Relaxed structures: InAl7PAs7

One point defect at a time was put into InAl7PAs7: P-on-As antisite (site 4 of 5); H interstitial. The perfect cell has 32 atoms. Its lattice was held, and the atoms relaxed.

InAl7PAs7 (Cm), relaxed in r2SCAN+rVV10:
{"group": "Cm", "cell": {"a": 13.931, "b": 8.043, "c": 6.972, "beta": 109.45}, "sites": [["Al", "2a", 0.2495, 0.5, 0.4976], ["Al", "2a", 0.4982, 0, 0.0016], ["Al", "2a", 0.4985, 0.5, 0.9953], ["Al", "4b", 0.0001, 0.25, 0.5004], ["Al", "4b", 0.251, 0.2478, 0.9978], ["As", "2a", 0.0546, 0, 0.3681], ["As", "2a", 0.0625, 0.5, 0.3755], ["As", "2a", 0.3113, 0.5, 0.8698], ["As", "4b", 0.0626, 0.2505, 0.875], ["As", "4b", 0.315, 0.2601, 0.3691], ["In", "2a", 0.2516, 0, 0.51], ["P", "2a", 0.3162, 0, 0.8971]]}

A neutral P-on-As antisite (site 4 of 5) in InAl7PAs7 (Cm), 32-atom cell, relaxed in r2SCAN:
32
Lattice="0 -8.0595 0 6.9815 4.0297 0.0007 -4.653 0 13.1865" pbc="T T T"
Al 3.449 -1.996 0.034
Al 3.449 1.996 0.034
Al 0.054 0 0.051
P 2.328 -4.03 0.681
As 5.816 -2.013 0.825
As 5.816 2.013 0.825
P 2.33 0 0.854
In 2.326 -4.03 3.232
Al 2.328 0 3.249
Al 5.819 -2.013 3.293
Al 5.819 2.013 3.293
As 1.121 -6.136 4.146
As 1.121 -1.923 4.146
As 4.646 0 4.104
As 4.75 -4.03 4.165
Al 1.146 -6.03 6.6
Al -2.3 -4.03 6.575
Al 1.146 -2.029 6.6
Al -2.316 0 6.622
P 0 -4.03 7.274
As 3.49 -2.011 7.418
As 3.49 2.011 7.418
As 0.005 0 7.453
In 0.002 -4.03 9.842
Al 3.491 -2.016 9.889
Al 0.002 0 9.908
Al 3.491 2.016 9.889
As 2.329 0 10.715
As -1.215 -6.132 10.767
As 2.43 -4.03 10.773
As -1.215 -1.928 10.767
Al -4.623 -4.03 13.182

A neutral P-on-As antisite (site 4 of 5) in InAl7PAs7 (Cm), 32-atom cell, relaxed in PBEsol:
32
Lattice="0 -8.0531 0 6.9745 4.0265 0.0003 -4.649 0 13.168" pbc="T T T"
Al 3.444 -1.995 0.037
Al 3.444 1.995 0.037
Al 0.055 0 0.053
P 2.326 -4.027 0.684
As 5.809 -2.012 0.821
As 5.809 2.012 0.821
P 2.329 0 0.85
In 2.323 -4.027 3.226
Al 2.327 0 3.241
Al 5.813 -2.011 3.286
Al 5.813 2.011 3.286
As 1.121 -6.129 4.14
As 1.121 -1.924 4.14
As 4.641 0 4.098
As 4.743 -4.027 4.157
Al 1.144 -6.023 6.592
Al -2.296 -4.027 6.567
Al 1.144 -2.03 6.592
Al -2.315 0 6.613
P -0.001 -4.027 7.269
As 3.486 -2.009 7.405
As 0.005 0 7.44
As 3.486 2.009 7.405
In 0.001 -4.027 9.827
Al 3.486 -2.013 9.873
Al 0.002 0 9.894
Al 3.486 2.013 9.873
As 2.328 0 10.701
As -1.214 -6.124 10.752
As 2.425 -4.027 10.757
As -1.214 -1.929 10.752
Al -4.617 -4.027 13.167

A neutral P-on-As antisite (site 4 of 5) in InAl7PAs7 (Cm), 32-atom cell, relaxed in r2SCAN+rVV10:
32
Lattice="0 -8.0427 0 6.9653 4.0214 0.0004 -4.6428 0 13.1477" pbc="T T T"
Al 3.442 -1.992 0.035
Al 3.442 1.992 0.035
Al 0.053 0 0.051
P 2.323 -4.021 0.678
As 5.802 -2.009 0.821
As 5.802 2.009 0.821
P 2.325 0 0.851
In 2.32 -4.021 3.223
Al 2.323 0 3.239
Al 5.805 -2.009 3.283
Al 5.805 2.009 3.283
As 1.118 -6.123 4.134
As 1.118 -1.919 4.134
As 4.635 0 4.092
As 4.738 -4.021 4.152
Al 1.144 -6.018 6.581
Al -2.296 -4.021 6.556
Al 1.144 -2.025 6.581
Al -2.311 0 6.603
P 0 -4.021 7.252
As 3.482 -2.007 7.395
As 0.005 0 7.43
As 3.482 2.007 7.395
In 0.001 -4.021 9.812
Al 3.482 -2.011 9.86
Al 0.002 0 9.879
Al 3.482 2.011 9.86
As -1.212 -6.119 10.734
As 2.423 -4.021 10.741
As -1.212 -1.924 10.734
As 2.324 0 10.683
Al -4.613 -4.021 13.144

A neutral H interstitial in InAl7PAs7 (Cm), 32-atom cell, relaxed in r2SCAN:
33
Lattice="0 -8.0595 0 6.9815 4.0297 0.0007 -4.653 0 13.1865" pbc="T T T"
P 2.386 -4.024 0.409
As 5.876 -2.007 0.781
As 2.382 0.005 0.817
As 5.876 2.018 0.781
H 2.355 -4.024 1.863
Al -1.127 -6.011 3.239
Al -1.127 -2.037 3.239
Al 2.416 0.005 3.26
In 2.376 -4.024 3.95
As 4.71 0.005 4.11
As 1.111 -6.221 4.166
As 4.914 -4.024 4.17
As 1.111 -1.828 4.166
Al -2.24 -4.024 6.581
Al 1.185 -2.006 6.61
Al -2.233 0.005 6.626
Al 1.185 2.017 6.61
P 0.06 -4.024 7.227
As 3.544 -2.009 7.377
As 3.544 2.02 7.377
As 0.061 0.005 7.473
Al -3.442 -6.042 9.843
In 0.056 -4.024 9.775
Al -3.442 -2.007 9.843
Al 0.051 0.005 9.89
As -1.161 -6.119 10.699
As 2.474 -4.024 10.717
As -1.161 -1.93 10.699
As 2.379 0.005 10.654
Al -4.614 -4.024 13.09
Al -1.102 -1.985 13.121
Al -1.102 1.996 13.121
Al -4.589 0.005 13.164

A neutral H interstitial in InAl7PAs7 (Cm), 32-atom cell, relaxed in PBEsol:
33
Lattice="0 -8.0531 0 6.9745 4.0265 0.0003 -4.649 0 13.168" pbc="T T T"
P 2.382 -4.021 0.439
As 5.869 -2.006 0.769
As 2.379 0.005 0.802
As 5.869 2.016 0.769
H 2.363 -4.021 1.898
Al -1.132 -5.999 3.221
Al -1.132 -2.043 3.221
Al 2.425 0.005 3.241
As 1.104 -6.228 4.148
In 2.372 -4.021 4.054
As 1.104 -1.815 4.148
As 4.708 0.005 4.111
As 4.921 -4.021 4.153
Al -2.236 -4.021 6.58
Al 1.179 -2.002 6.593
Al -2.224 0.005 6.609
Al 1.179 2.012 6.593
P 0.062 -4.021 7.21
As 3.538 -2.01 7.354
As 3.538 2.021 7.354
As 0.064 0.005 7.472
In 0.056 -4.021 9.749
Al -3.441 -6.035 9.818
Al -3.441 -2.007 9.818
Al 0.051 0.005 9.892
As 2.383 0.005 10.639
As -1.163 -6.105 10.68
As 2.469 -4.021 10.692
As -1.163 -1.938 10.68
Al -4.606 -4.021 13.076
Al -1.105 -1.988 13.104
Al -4.586 0.005 13.138
Al -1.105 1.999 13.104

A neutral H interstitial in InAl7PAs7 (Cm), 32-atom cell, relaxed in r2SCAN+rVV10:
33
Lattice="0 -8.0427 0 6.9653 4.0214 0.0004 -4.6428 0 13.1477" pbc="T T T"
P 2.38 -4.016 0.424
As 5.862 -2.003 0.775
As 2.375 0.005 0.811
As 5.862 2.014 0.775
H 2.351 -4.016 1.873
Al -1.126 -5.996 3.224
Al -1.126 -2.036 3.224
Al 2.413 0.005 3.245
In 2.371 -4.016 3.973
As 1.108 -6.21 4.147
As 1.108 -1.822 4.147
As 4.699 0.005 4.098
As 4.907 -4.016 4.151
Al -2.236 -4.016 6.563
Al 1.181 -2 6.588
Al -2.226 0.005 6.603
Al 1.181 2.01 6.588
P 0.06 -4.016 7.202
As 3.535 -2.006 7.35
As 3.535 2.017 7.35
As 0.062 0.005 7.453
In 0.055 -4.016 9.743
Al -3.435 -6.028 9.81
Al -3.435 -2.004 9.81
Al 0.051 0.005 9.866
As 2.375 0.005 10.623
As -1.16 -6.104 10.667
As 2.468 -4.016 10.682
As -1.16 -1.929 10.667
Al -4.604 -4.016 13.055
Al -1.101 -1.981 13.085
Al -4.579 0.005 13.122
Al -1.101 1.992 13.085
